Orthorhombic Mg2ScSn3 from first principles

The starting structure is a calculated one from the Alexandria database (agm005822082).

Our DFT code relaxed the cell in r2SCAN, with our DFT code's soft PAW datasets, plane waves to 500 eV, Gaussian smearing of 0.1 eV. A copy was also relaxed with PBEsol (VASP), the machine-learned potential PET-OMat-S and LDA (our DFT code).

Computing times, on virtual CPUs of a shared AMD EPYC server
Method | k-points | One run
r2SCAN (our DFT code) | 8×8×9 | 52 s on 1 CPU
r2SCAN (VASP) | 8×8×9 | not given
PBEsol (VASP) | 8×8×9 | not given
LDA (our DFT code) | 8×8×9 | 21 s on 1 CPU
r2SCAN+D3(BJ)-ATM (our DFT code) | 8×8×9 | 36 s on 1 CPU
HSE06 (our DFT code) | 8×8×9 | 47 s on 8 CPUs
PET-OMat-S | n/a | under 1 s on 1 CPU
One run is the wall time to compute the 6-atom cell from scratch, at fixed geometry with those k-points, plus any analysis of its bands, orbitals and charges, which differs between methods.

The density of states is a broadened average over interpolated bands, and can be 20% or more from the value at the Fermi level itself.

Formation energy (eV/atom): r2SCAN gives −0.293, PBEsol gives −0.363, PET-OMat-S gives −0.299, LDA gives −0.373
Volume per atom (Å³): r2SCAN gives 22.93, PBEsol gives 22.48, PET-OMat-S gives 23.33, LDA gives 21.73
Bulk modulus (GPa): PET-OMat-S gives 55
Density of states at E_F (states/eV per atom): r2SCAN gives 0.43, PBEsol gives 0.46, LDA gives 0.45
Highest phonon at Γ (cm⁻¹): PBEsol gives 215, PET-OMat-S gives 203, LDA gives 217

It has no band gap in r2SCAN, and the states at the Fermi level are mainly Sn p and Sc d. It has none in HSE06 either.

At 0 K, PBEsol finds almost no stiffness against one strain, though BEEF-vdW in the program VASP finds no imaginary vibration at the zone centre.

data_Mg2ScSn3
_symmetry_space_group_name_H-M 'Cmmm'
_symmetry_Int_Tables_number 65
_cell_length_a 4.513
_cell_length_b 14.457
_cell_length_c 4.217
_cell_angle_alpha 90
_cell_angle_beta 90
_cell_angle_gamma 90
loop_
_atom_site_label
_atom_site_fract_x
_atom_site_fract_y
_atom_site_fract_z
Mg1 0 0.3327 0
Sc1 0 0 0
Sn1 0 0.5 0.5
Sn2 0 0.1656 0.5